Relaxed structures: In4Ga3AlSe8

One point defect at a time was put into In4Ga3AlSe8: In vacancy; Al-on-In antisite. The perfect cell has 32 atoms. Its lattice was held, and the atoms relaxed.

In4Ga3AlSe8 (P-42m), relaxed in r2SCAN:
{"group": "P-42m", "cell": {"a": 8.228, "c": 6.09}, "sites": [["Al", "1c", 0, 0, 0.5], ["Ga", "1a", 0, 0, 0], ["Ga", "1b", 0.5, 0.5, 0.5], ["Ga", "1d", 0.5, 0.5, 0], ["In", "4m", 0, 0.5, 0.25], ["Se", "4n", 0.16, 0.16, 0.2525], ["Se", "4n", 0.3391, 0.3391, 0.7499]]}

In4Ga3AlSe8 (P-42m), relaxed in PBEsol:
{"group": "P-42m", "cell": {"a": 8.092, "c": 6.045}, "sites": [["Al", "1c", 0, 0, 0.5], ["Ga", "1a", 0, 0, 0], ["Ga", "1b", 0.5, 0.5, 0.5], ["Ga", "1d", 0.5, 0.5, 0], ["In", "4m", 0, 0.5, 0.2499], ["Se", "4n", 0.1641, 0.1641, 0.2524], ["Se", "4n", 0.3351, 0.3351, 0.7498]]}

A neutral In vacancy in In4Ga3AlSe8 (P-42m), 32-atom cell, relaxed in r2SCAN:
31
Lattice="8.2278 0 6.0904 0 8.2278 6.0904 0 -8.2278 6.0904" pbc="T T T"
Al 0.001 0.014 2.897
In 4.114 0 3.287
In 0 -4.114 4.436
Se 2.781 -2.747 4.396
Se 1.355 1.328 4.384
In 0 4.114 4.439
Ga 0.065 0 5.942
Se 2.789 -5.406 7.444
In 0 -4.114 7.45
Se 5.447 -2.748 7.489
Se 1.354 -1.328 7.501
Se 6.874 1.328 7.501
Se 2.78 2.748 7.489
In 0 4.114 7.452
Se 1.287 6.911 7.461
In 4.114 0 8.611
Ga 4.129 -4.115 8.987
Al -0.001 -0.014 8.987
Ga 4.099 4.115 8.987
Se 5.446 -5.481 10.487
Se 2.789 -2.822 10.529
Se 6.941 -1.317 10.513
Se 1.287 1.317 10.513
Se 5.439 2.822 10.529
Se 6.873 6.9 10.474
Ga 4.113 -4.184 12.032
In 4.114 0 12.043
Ga 4.114 4.184 12.032
Se 5.439 -2.822 13.535
Se 6.941 1.317 13.551
Ga 8.162 0 18.123

A neutral In vacancy in In4Ga3AlSe8 (P-42m), 32-atom cell, relaxed in PBEsol:
31
Lattice="8.0921 0 6.0445 0 8.0921 6.0445 0 -8.0921 6.0445" pbc="T T T"
Al 0 0.022 2.876
In 4.046 0 3.211
In 0 -4.046 4.401
Se 2.707 -2.67 4.373
Se 1.366 1.333 4.36
In 0 4.046 4.404
Ga 0.048 0 5.898
Se 2.726 -5.374 7.403
In 0 -4.046 7.393
Se 5.385 -2.67 7.424
Se 1.366 -1.333 7.437
Se 6.726 1.333 7.437
Se 2.707 2.67 7.424
In 0 4.046 7.396
Se 1.323 6.778 7.416
In 4.046 0 8.584
Ga 4.072 -4.046 8.921
Al 0 -0.022 8.921
Ga 4.02 4.046 8.921
Se 5.385 -5.422 10.417
Se 2.726 -2.718 10.438
Se 6.769 -1.314 10.425
Se 1.323 1.314 10.425
Se 5.366 2.718 10.438
Se 6.726 6.759 10.404
Ga 4.046 -4.097 11.943
In 4.046 0 11.942
Ga 4.046 4.097 11.943
Se 5.366 -2.718 13.447
Se 6.769 1.314 13.461
Ga 8.044 0 17.987

A neutral Al-on-In antisite in In4Ga3AlSe8 (P-42m), 32-atom cell, relaxed in r2SCAN:
32
Lattice="8.2278 0 6.0904 0 8.2278 6.0904 0 -8.2278 6.0904" pbc="T T T"
Al 0.072 -0.024 3.046
In 0 -4.114 4.567
Se 2.889 -2.612 4.568
Al 4.114 0 4.567
Se 1.49 1.222 4.553
In 0 4.114 4.566
Ga 4.142 -4.039 6.091
Ga 0.07 -0.024 6.092
Ga 8.157 0.024 6.092
Ga 4.086 4.039 6.091
Se 2.775 -5.42 7.537
In 4.114 0 7.518
In 0 -4.114 7.612
In 0 4.114 7.611
Se 1.3 6.896 7.558
Se 5.453 -2.809 7.69
Se 1.297 -1.331 7.7
Se 6.93 1.331 7.7
Se 2.775 2.809 7.69
Ga 4.086 -4.19 9.135
Ga 4.142 4.19 9.135
Se 6.963 -1.304 10.643
Se 1.265 1.304 10.643
Se 6.738 7.006 10.644
Se 5.339 -5.616 10.658
Se 2.8 -2.844 10.657
In 4.114 0 10.658
Se 5.428 2.844 10.657
Se 5.453 -2.808 13.627
Se 6.928 1.332 13.648
In 4.114 0 13.796
Al 8.156 0.024 15.226

A neutral Al-on-In antisite in In4Ga3AlSe8 (P-42m), 32-atom cell, relaxed in PBEsol:
32
Lattice="8.0921 0 6.0445 0 8.0921 6.0445 0 -8.0921 6.0445" pbc="T T T"
Al 0.079 -0.019 3.022
In 0 -4.046 4.542
Se 2.797 -2.533 4.532
Al 4.046 0 4.53
Se 1.503 1.244 4.52
In 0 4.046 4.541
Ga 4.067 -3.967 6.043
Ga 0.075 -0.018 6.044
Ga 8.017 0.018 6.044
Ga 4.025 3.967 6.043
Se 2.701 -5.367 7.478
In 4.046 0 7.463
Se 1.316 6.753 7.497
In 0 -4.046 7.564
Se 5.391 -2.727 7.633
Se 1.312 -1.337 7.643
Se 6.78 1.337 7.643
Se 2.701 2.727 7.633
In 0 4.046 7.562
Ga 4.024 -4.128 9.066
Ga 4.068 4.128 9.066
Se 5.295 -5.559 10.576
Se 2.731 -2.767 10.575
Se 6.818 -1.306 10.562
In 4.046 0 10.576
Se 1.274 1.306 10.562
Se 5.361 2.767 10.575
Se 6.589 6.848 10.564
Se 5.391 -2.725 13.523
Se 6.776 1.339 13.541
In 4.046 0 13.685
Al 8.013 0.019 15.111
